Mo3AgO8 (C2/m)

Mo3AgO8 was derived from Cr3AgO8 (C2/m) by replacing Cr by Mo.

The geometry is from PBEsol (VASP, 520 eV cutoff) under symmetry constraints. Single-point runs followed with r2SCAN (VASP).

Computing times, on virtual CPUs of a shared Intel Xeon server
Method | k-points | One run
PBEsol (VASP) | 7×7×5 | not given
r2SCAN (VASP) | 7×7×5 | not given
PBEsol+DMFT (w2dynamics) | 8×8×8 | 18 min on 16 CPUs
One run is the wall time to compute the 12-atom cell from scratch, at fixed geometry with those k-points, plus any analysis of its bands, orbitals and charges, which differs between methods. DMFT's k-points and times are for primitive cells, which can have fewer atoms, and one run covers its bands and all the iterations of its loop.

An atom moved by 1.7 Å as the cell relaxed, so its bonds may not be those that it was built with. The cell's proportions changed by 69% as it relaxed. Relaxed with PBEsol (Quantum ESPRESSO) in place of PBEsol (VASP), this cell has proportions that differ by 6%, so its geometry is uncertain. Optical values are for the mean permittivity over polarisations, from direct transitions, broadened by 0.1 eV or more, and lack excitons, local fields and phonons. They have a k-mesh of their own (10×10×8), which can leave them a few per cent off. Free electrons have Gaussian fillings of 0.2 eV here, and an assumed damping of 0.1 eV. In tests on known metals, the reflectance of orange or red light was typically 5 points off, but up to 30 in coloured ones such as copper and gold. In tests on known crystals, the index and extinction at 193 nm were typically 0.1 off, and at times 0.6.

The crystal is monoclinic (C2/m). Its primitive cell in extended XYZ format, in Å:
12
Lattice="4.7896 -2.8504 -1.1414 4.7896 2.8504 -1.1414 -2.0484 0 11.3746" pbc="T T T"
O 0.318 0 4.261
O 7.213 0 4.831
O 1.358 0 1.475
O 6.173 0 7.617
O 4.8 -1.445 5.431
O 2.73 1.445 3.661
O 2.73 -1.445 3.661
O 4.8 1.445 5.431
Mo -1.024 0 5.687
Mo 1.765 0 3.2
Mo 5.766 0 5.892
Ag 0 0 0

Property | PBEsol | r2SCAN
Formation energy (eV/atom) | −1.713 | n/a
Volume per atom (Å³) | 24.77 | n/a
Reflectance at 589 nm (%) | 20.7 | 21.4
Refractive index at 589 nm | 1.46 | 1.40
Extinction coefficient at 193 nm | 0.81 | 0.99

It has no band gap in PBEsol. In Quantum ESPRESSO, PBEsol gives a volume per atom of 23.81 Å³. The machine-learned potential MACE-MPA-0 has no result, as it relaxes the crystal to another structure. Dynamical mean-field theory (PBEsol+DMFT in w2dynamics; U = 3.7 eV and J = 0.53 eV on Mo d; a static U of 8 eV on O p) describes the paramagnet at 600 K. Such results depend on U and J, and some true Mott insulators stay metals. The paramagnet is a metal whose quasiparticles are damped, so its mass enhancement is rough. It has a mass enhancement of 1.7 and unscreened d moments of up to 0.8 μB.